Relaxed structures: Sn2SiGe2

The amount of P in Sn2SiGe2 was varied, by putting it in place of one Ge atom (next to 1 Ge, 1 Si and 2 Sn) in cells of 40, 20 and 10 atoms. In each cell the atoms and the lattice relaxed.

Sn2SiGe2 (Cm), relaxed in HISS:
{"group": "Cm", "cell": {"a": 21.823, "b": 4.195, "c": 5.938, "beta": 105.51}, "sites": [["Ge", "2a", 0.3045, 0.5, 0.828], ["Ge", "2a", 0.4015, 0.5, 0.1583], ["Ge", "2a", 0.4066, 0, 0.397], ["Ge", "2a", 0.4939, 0, 0.7603], ["Si", "2a", 0.2066, 0.5, 0.9391], ["Si", "2a", 0.4883, 0.5, 0.9767], ["Sn", "2a", 0.0899, 0, 0.3178], ["Sn", "2a", 0.0991, 0.5, 0.6206], ["Sn", "2a", 0.2021, 0, 0.1828], ["Sn", "2a", 0.3074, 0, 0.5694]]}

Sn2SiGe2 (Cm), relaxed in HSE06:
{"group": "Cm", "cell": {"a": 21.965, "b": 4.222, "c": 5.979, "beta": 105.51}, "sites": [["Ge", "2a", 0.006, 0.5, 0.239], ["Ge", "2a", 0.0932, 0.5, 0.6029], ["Ge", "2a", 0.0984, 0, 0.8416], ["Ge", "2a", 0.1955, 0, 0.1721], ["Si", "2a", 0.0118, 0, 0.0234], ["Si", "2a", 0.2934, 0, 0.061], ["Sn", "2a", 0.1925, 0.5, 0.4308], ["Sn", "2a", 0.298, 0.5, 0.8176], ["Sn", "2a", 0.4008, 0, 0.3789], ["Sn", "2a", 0.4104, 0.5, 0.6826]]}

P substituting for Ge (next to 1 Ge, 1 Si and 2 Sn) in Sn2SiGe2 (Cm), 6.25% P, relaxed in r2SCAN:
40
Lattice="-1.6394 -8.468 5.7241 1.6431 -8.4789 -5.7392 9.3785 2.1214 5.7172" pbc="T T T"
Ge 3.227 -8.476 -3.706
Ge 2.712 -10.57 -2.401
Ge 2.724 -6.383 -2.391
Ge 0.518 -14.846 -1.319
Ge 0.49 -10.602 -1.296
Sn 6.952 -6.384 -1.269
Ge 0.503 -6.34 -1.296
Ge 0.519 -2.107 -1.297
Sn 4.312 -10.58 -0.265
Sn 4.32 -6.365 -0.256
Si 0.282 -12.729 -0.023
Si 0.29 -8.471 -0.042
Si 0.287 -4.223 -0.006
Sn 8.843 -6.345 0.791
P 3.94 -8.473 1.246
Ge 3.936 -12.702 1.265
Ge 3.94 -4.247 1.279
Ge 1.578 -12.723 2.037
Ge 1.591 -8.47 2.017
Ge 1.582 -4.221 2.05
Sn 8.121 -8.475 2.391
Sn 8.136 -4.213 2.402
Si 5.543 -8.47 2.933
Si 5.596 -12.722 3.001
Si 5.597 -4.224 3.015
Si 5.611 0.001 2.988
Ge 1.111 -10.601 3.323
Ge 1.112 -6.343 3.328
Sn 5.273 -10.588 4.417
Sn 5.283 -6.36 4.43
Sn 5.304 -2.094 4.465
Sn 2.672 -10.599 5.461
Sn 2.675 -6.337 5.463
Si -1.361 -8.468 5.715
Sn 7.189 -10.574 6.471
Sn 7.204 -6.364 6.493
Sn 7.202 -2.117 6.519
Ge 2.305 -8.468 6.977
Sn 6.516 -8.473 8.134
Sn 6.497 -4.249 8.132

P substituting for Ge (next to 1 Ge, 1 Si and 2 Sn) in Sn2SiGe2 (Cm), 6.25% P, relaxed in PBEsol:
40
Lattice="-1.6351 -8.4397 5.7052 1.6391 -8.4522 -5.7225 9.3546 2.115 5.6996" pbc="T T T"
Ge 3.221 -8.449 -3.694
Ge 2.696 -10.535 -2.4
Ge 2.71 -6.364 -2.389
Ge 0.515 -14.801 -1.319
Ge 0.481 -10.57 -1.291
Sn 6.937 -6.368 -1.256
Ge 0.496 -6.316 -1.291
Ge 0.516 -2.098 -1.292
Sn 4.293 -10.542 -0.267
Sn 4.305 -6.347 -0.258
Si 0.292 -12.692 -0.028
Si 0.299 -8.443 -0.048
Si 0.297 -4.206 -0.007
Sn 8.832 -6.322 0.794
P 3.925 -8.445 1.237
Ge 3.925 -12.66 1.26
Ge 3.928 -4.234 1.276
Ge 1.574 -12.684 2.034
Ge 1.594 -8.442 2.008
Ge 1.579 -4.205 2.049
Sn 8.091 -8.449 2.386
Sn 8.11 -4.192 2.398
Si 5.524 -8.443 2.917
Si 5.582 -12.685 2.993
Si 5.582 -4.207 3.008
Si 5.597 0.001 2.978
Ge 1.105 -10.565 3.303
Ge 1.107 -6.324 3.31
Sn 5.259 -10.552 4.403
Sn 5.274 -6.341 4.418
Sn 5.289 -2.084 4.459
Sn 2.661 -10.566 5.439
Sn 2.667 -6.314 5.441
Si -1.35 -8.439 5.694
Sn 7.181 -10.536 6.442
Sn 7.197 -6.345 6.471
Sn 7.194 -2.109 6.499
Ge 2.299 -8.439 6.952
Sn 6.496 -8.447 8.112
Sn 6.475 -4.237 8.108

P substituting for Ge (next to 1 Ge, 1 Si and 2 Sn) in Sn2SiGe2 (Cm), 6.25% P, relaxed in HISS:
40
Lattice="-1.623 -8.4254 5.6798 1.6259 -8.432 -5.6886 9.2961 2.1085 5.673" pbc="T T T"
Ge 3.196 -8.431 -3.669
Ge 2.691 -10.513 -2.375
Ge 2.703 -6.348 -2.37
Ge 0.513 -14.768 -1.305
Ge 0.482 -10.546 -1.284
Ge 0.496 -6.307 -1.285
Sn 6.882 -6.348 -1.251
Ge 0.515 -2.095 -1.289
Sn 4.271 -10.521 -0.251
Sn 4.278 -6.334 -0.245
Si 0.272 -12.661 -0.022
Si 0.283 -8.427 -0.042
Si 0.278 -4.2 -0.008
Sn 8.755 -6.312 0.79
P 3.906 -8.428 1.234
Ge 3.905 -12.635 1.257
Ge 3.907 -4.224 1.267
Ge 1.564 -12.656 2.027
Ge 1.58 -8.427 2.006
Ge 1.568 -4.199 2.038
Sn 8.051 -8.431 2.371
Sn 8.067 -4.192 2.384
Si 5.496 -8.425 2.921
Si 5.551 -12.657 2.99
Si 5.551 -4.202 3
Si 5.565 0.002 2.974
Ge 1.111 -10.546 3.3
Ge 1.111 -6.31 3.302
Sn 5.225 -10.533 4.386
Sn 5.235 -6.326 4.399
Sn 5.252 -2.083 4.431
Sn 2.653 -10.546 5.424
Sn 2.655 -6.306 5.424
Si -1.352 -8.425 5.667
Sn 7.117 -10.521 6.426
Sn 7.134 -6.334 6.445
Sn 7.129 -2.11 6.468
Ge 2.29 -8.425 6.92
Sn 6.463 -8.43 8.069
Sn 6.446 -4.231 8.065

P substituting for Ge (next to 1 Ge, 1 Si and 2 Sn) in Sn2SiGe2 (Cm), 6.25% P, relaxed in HSE06:
40
Lattice="-1.6378 -8.4616 5.7215 1.6426 -8.4751 -5.7402 9.371 2.1207 5.7165" pbc="T T T"
Ge 3.226 -8.472 -3.709
Ge 2.711 -10.565 -2.4
Ge 2.723 -6.381 -2.389
Ge 0.514 -14.838 -1.324
Ge 0.484 -10.596 -1.299
Sn 6.947 -6.383 -1.268
Ge 0.497 -6.336 -1.299
Ge 0.515 -2.105 -1.3
Sn 4.314 -10.57 -0.266
Sn 4.321 -6.364 -0.256
Si 0.275 -12.721 -0.025
Si 0.284 -8.467 -0.043
Si 0.28 -4.22 -0.006
Sn 8.833 -6.341 0.79
P 3.941 -8.468 1.239
Ge 3.94 -12.693 1.26
Ge 3.942 -4.245 1.276
Ge 1.578 -12.715 2.033
Ge 1.595 -8.464 2.012
Ge 1.582 -4.218 2.048
Sn 8.112 -8.47 2.384
Sn 8.129 -4.211 2.397
Si 5.54 -8.465 2.932
Si 5.597 -12.715 3.003
Si 5.597 -4.22 3.018
Si 5.61 0.002 2.993
Ge 1.114 -10.594 3.323
Ge 1.115 -6.339 3.329
Sn 5.271 -10.581 4.413
Sn 5.281 -6.356 4.426
Sn 5.301 -2.092 4.465
Sn 2.676 -10.592 5.457
Sn 2.68 -6.331 5.461
Si -1.366 -8.462 5.712
Sn 7.178 -10.565 6.468
Sn 7.193 -6.359 6.491
Sn 7.191 -2.115 6.519
Ge 2.309 -8.461 6.972
Sn 6.51 -8.466 8.128
Sn 6.491 -4.247 8.126

P substituting for Ge (next to 1 Ge, 1 Si and 2 Sn) in Sn2SiGe2 (Cm), 12.5% P, relaxed in r2SCAN:
20
Lattice="-1.6368 -4.257 5.706 1.6366 -4.2598 -5.7081 9.3525 2.1308 5.6912" pbc="T T T"
Ge 3.195 -4.256 -3.677
Ge 0.486 -6.398 -1.3
Ge 0.52 -2.12 -1.276
Sn 4.296 -2.138 -0.237
Si 0.326 -4.262 -0.034
Sn 8.812 -2.121 0.77
P 3.92 -4.261 1.265
Ge 3.917 0.002 1.281
Ge 1.598 -4.26 2.053
Sn 8.075 -4.263 2.368
Sn 8.141 0.005 2.399
Si 5.498 -4.257 2.958
Si 5.602 0.002 2.985
Ge 1.103 -6.414 3.32
Ge 1.084 -2.101 3.311
Sn 5.27 -6.399 4.424
Sn 5.282 -2.115 4.43
Sn 2.655 -2.12 5.458
Si -1.357 -4.255 5.68
Sn 7.212 -2.134 6.477

P substituting for Ge (next to 1 Ge, 1 Si and 2 Sn) in Sn2SiGe2 (Cm), 12.5% P, relaxed in PBEsol:
20
Lattice="-1.6325 -4.2438 5.6862 1.6321 -4.2455 -5.6876 9.3238 2.1237 5.6699" pbc="T T T"
Ge 3.185 -4.241 -3.661
Ge 0.474 -6.379 -1.297
Ge 0.515 -2.111 -1.269
Sn 4.28 -2.135 -0.235
Si 0.34 -4.249 -0.04
Sn 8.794 -2.114 0.769
P 3.904 -4.248 1.257
Ge 3.904 0.003 1.278
Ge 1.6 -4.247 2.048
Sn 8.037 -4.25 2.359
Sn 8.116 0.007 2.392
Si 5.474 -4.244 2.95
Si 5.588 0.002 2.975
Ge 1.096 -6.391 3.304
Ge 1.072 -2.096 3.293
Sn 5.255 -6.379 4.413
Sn 5.269 -2.107 4.42
Sn 2.642 -2.111 5.436
Si -1.346 -4.24 5.657
Sn 7.205 -2.127 6.454

P substituting for Ge (next to 1 Ge, 1 Si and 2 Sn) in Sn2SiGe2 (Cm), 12.5% P, relaxed in HISS:
20
Lattice="-1.6224 -4.2202 5.6655 1.6242 -4.2315 -5.6734 9.2771 2.1162 5.6557" pbc="T T T"
Ge 3.174 -4.226 -3.655
Ge 0.484 -6.35 -1.303
Ge 0.515 -2.103 -1.277
Sn 4.265 -2.123 -0.229
Si 0.315 -4.23 -0.038
Sn 8.728 -2.104 0.763
P 3.895 -4.23 1.25
Ge 3.891 0.002 1.271
Ge 1.593 -4.226 2.034
Sn 8.014 -4.233 2.344
Sn 8.077 0.006 2.379
Si 5.462 -4.224 2.943
Si 5.56 0.003 2.973
Ge 1.105 -6.363 3.299
Ge 1.086 -2.084 3.293
Sn 5.224 -6.349 4.392
Sn 5.235 -2.1 4.399
Sn 2.639 -2.099 5.427
Si -1.357 -4.218 5.642
Sn 7.142 -2.114 6.43

P substituting for Ge (next to 1 Ge, 1 Si and 2 Sn) in Sn2SiGe2 (Cm), 12.5% P, relaxed in HSE06:
20
Lattice="-1.6345 -4.2527 5.7056 1.6347 -4.2572 -5.7088 9.3414 2.1293 5.6919" pbc="T T T"
Ge 3.193 -4.253 -3.678
Ge 0.479 -6.393 -1.304
Ge 0.514 -2.117 -1.279
Sn 4.295 -2.14 -0.234
Si 0.323 -4.259 -0.036
Sn 8.795 -2.12 0.771
P 3.921 -4.258 1.262
Ge 3.918 0.002 1.28
Ge 1.602 -4.256 2.051
Sn 8.062 -4.261 2.363
Sn 8.131 0.006 2.395
Si 5.493 -4.254 2.962
Si 5.599 0.003 2.991
Ge 1.106 -6.408 3.322
Ge 1.085 -2.099 3.314
Sn 5.264 -6.394 4.424
Sn 5.276 -2.113 4.43
Sn 2.656 -2.115 5.46
Si -1.362 -4.25 5.681
Sn 7.2 -2.132 6.476

P substituting for Ge (next to 1 Ge, 1 Si and 2 Sn) in Sn2SiGe2 (Cm), 25% P, relaxed in r2SCAN:
10
Lattice="-0.0002 -4.4064 0 -1.59 0 5.55 -9.2091 2.2036 -5.5704" pbc="T T T"
Ge -7.631 -2.203 -3.543
Ge -8.077 0 -2.356
Ge -10.308 0 -1.262
Sn -4.044 0 -1.268
Si -10.447 -2.203 -0.1
Sn -6.616 0 -0.125
Sn -2.102 0 0.752
P -6.941 -2.203 1.213
Sn -2.838 -2.203 2.281
Si -5.394 -2.203 2.899

P substituting for Ge (next to 1 Ge, 1 Si and 2 Sn) in Sn2SiGe2 (Cm), 25% P, relaxed in PBEsol:
10
Lattice="-0.0001 -4.4037 -0.0001 -1.5805 0.0001 5.5018 -9.1803 2.2023 -5.5295" pbc="T T T"
Ge -7.603 -2.201 -3.509
Ge -8.057 0 -2.353
Ge -10.279 0.001 -1.252
Sn -4.028 0 -1.258
Si -10.39 -2.201 -0.115
Sn -6.6 0 -0.125
Sn -2.076 0 0.747
P -6.922 -2.201 1.191
Sn -2.835 -2.202 2.26
Si -5.38 -2.202 2.871

P substituting for Ge (next to 1 Ge, 1 Si and 2 Sn) in Sn2SiGe2 (Cm), 25% P, relaxed in HISS:
10
Lattice="-0.0002 -4.3834 0 -1.5708 0 5.4949 -9.1343 2.1921 -5.5254" pbc="T T T"
Ge -7.555 -2.191 -3.517
Ge -7.992 0 -2.334
Ge -10.217 0 -1.268
Sn -4.025 0 -1.264
Si -10.366 -2.191 -0.105
Sn -6.561 0 -0.109
Sn -2.1 0 0.736
P -6.872 -2.191 1.185
Sn -2.808 -2.192 2.25
Si -5.343 -2.191 2.869

P substituting for Ge (next to 1 Ge, 1 Si and 2 Sn) in Sn2SiGe2 (Cm), 25% P, relaxed in HSE06:
10
Lattice="-0.0002 -4.4114 0 -1.5826 0 5.5371 -9.1844 2.2062 -5.5625" pbc="T T T"
Ge -7.602 -2.205 -3.539
Ge -8.043 0 -2.351
Ge -10.282 0 -1.269
Sn -4.041 0 -1.27
Si -10.417 -2.205 -0.107
Sn -6.6 0 -0.109
Sn -2.101 0 0.745
P -6.913 -2.205 1.203
Sn -2.83 -2.206 2.267
Si -5.378 -2.206 2.895
